Relaxed structures: YGaAlN3

In YGaAlN3, one Al atom in 6 was replaced by Zn, Ge or Sn. All runs used one cell of 36 atoms, in which the atoms and the lattice relaxed.

Zn substituting for Al in YGaAlN3 (Cm), 1 in 6, spin-polarized, relaxed in PBE:
36
Lattice="-5.8848 0.0077 5.2154 2.949 -5.1663 5.2153 2.9344 5.1567 5.2142" pbc="T T T"
N -1.809 0.01 2.972
N 0.834 -1.932 3.403
N 0.839 1.945 3.4
Al 1.011 -1.757 5.296
Al 0.977 1.771 5.294
Y -1.873 -0.038 5.367
N -4.209 0.011 5.612
N 1.755 0.016 5.614
N 2.153 -3.144 5.918
N -0.747 -1.887 5.947
N -0.827 1.916 5.898
N 2.108 3.177 5.899
Ga 1.983 -3.356 7.87
Ga -0.972 -1.786 7.885
Ga -1.003 1.792 7.861
Ga 1.97 3.375 7.86
Y -4.072 0.014 8.004
Y 1.822 -0.015 8.046
N -1.814 0.005 8.246
N 4.1 -0.007 8.204
N 0.826 1.946 8.485
N -2.099 -3.204 8.6
N 0.84 -1.969 8.608
N -2.098 3.233 8.585
Al -1.954 -3.363 10.486
Al 0.995 -1.852 10.494
Zn 1.007 1.771 10.516
Al -1.988 3.39 10.478
Y -1.817 0.002 10.635
Y 4.083 0.01 10.607
N 1.814 -0.138 10.799
N -0.791 -2.007 11.137
N -0.916 2.004 11.146
Ga -0.967 -1.811 13.088
Y 1.797 0.014 13.144
Ga -0.98 1.827 13.095

Sn substituting for Al in YGaAlN3 (Cm), 1 in 6, relaxed in PBE:
36
Lattice="-5.9026 -0.0023 5.247 2.9426 -5.1969 5.2395 2.9504 5.206 5.2438" pbc="T T T"
N -1.754 0.003 3.02
N 0.838 -1.968 3.417
N 0.863 1.973 3.396
Al 1.007 -1.767 5.289
Al 0.969 1.81 5.287
Y -1.852 0.06 5.451
N -4.239 -0.004 5.601
N 1.701 0.014 5.613
N 2.131 -3.156 5.936
N -0.821 2.003 5.931
N 2.109 3.199 5.922
N -0.759 -1.872 6.004
Ga 1.994 -3.379 7.905
Ga -1 1.806 7.88
Ga 2.01 3.42 7.873
Ga -0.963 -1.771 7.977
Y 1.843 -0.05 7.997
Y -4.111 0.003 8.046
N -1.81 0.017 8.271
N 4.12 -0.009 8.26
N 0.868 1.945 8.499
N -2.099 -3.229 8.619
N -2.088 3.225 8.642
N 0.857 -1.967 8.656
Al -1.99 -3.392 10.529
Al 0.964 -1.835 10.54
Al -2.031 3.422 10.525
Sn 0.978 1.8 10.569
Y -1.886 -0.032 10.68
Y 4.102 0.008 10.693
N 1.782 -0.113 10.941
N -0.824 -2.021 11.175
N -0.972 2.013 11.239
Ga -0.961 -1.819 13.147
Ga -0.997 1.804 13.214
Y 1.842 -0.014 13.365
